Relaxed structures: Mg5PrY2

Hydrostatic pressure was applied to Mg5PrY2. The atoms and the lattice relaxed at each pressure.

Mg5PrY2 (I4/mmm), at 4.5 GPa, spin-polarized, relaxed in PBEsol (VASP):
{"group": "I4/mmm", "cell": {"a": 5.09, "c": 14.461}, "sites": [["Mg", "2b", 0, 0, 0.5], ["Mg", "8g", 0, 0.5, 0.1209], ["Pr", "2a", 0, 0, 0], ["Y", "4e", 0, 0, 0.2599]]}
